Relaxed structures: VTaC2

One point defect at a time was put into VTaC2: C vacancy (next to 4 Ta and 2 V); V vacancy. The perfect cell has 32 atoms. Its lattice was held, and the atoms relaxed.

A neutral C vacancy (next to 4 Ta and 2 V) in VTaC2 (P4/mmm), 32-atom cell, relaxed in PBE (GPAW):
{"group": "I4/mmm", "cell": {"a": 8.714, "c": 8.681}, "sites": [["C", "2a", 0, 0, 0], ["C", "4c", 0, 0.5, 0], ["C", "8h", 0.2489, 0.2489, 0.5], ["C", "16n", 0, 0.2468, 0.251], ["Ta", "8i", 0, 0.2502, 0], ["Ta", "8j", 0, 0.2588, 0.5], ["V", "4d", 0, 0.5, 0.25], ["V", "4e", 0, 0, 0.2349], ["V", "8f", 0.25, 0.25, 0.25]]}

A neutral V vacancy in VTaC2 (P4/mmm), 32-atom cell, relaxed in PBE (GPAW):
{"group": "I4/mmm", "cell": {"a": 8.714, "c": 8.681}, "sites": [["C", "4d", 0, 0.5, 0.25], ["C", "4e", 0, 0, 0.258], ["C", "8f", 0.25, 0.25, 0.25], ["C", "8i", 0, 0.2535, 0], ["C", "8j", 0, 0.2501, 0.5], ["Ta", "16n", 0, 0.2476, 0.2495], ["V", "2b", 0, 0, 0.5], ["V", "4c", 0, 0.5, 0], ["V", "8h", 0.2396, 0.2396, 0]]}
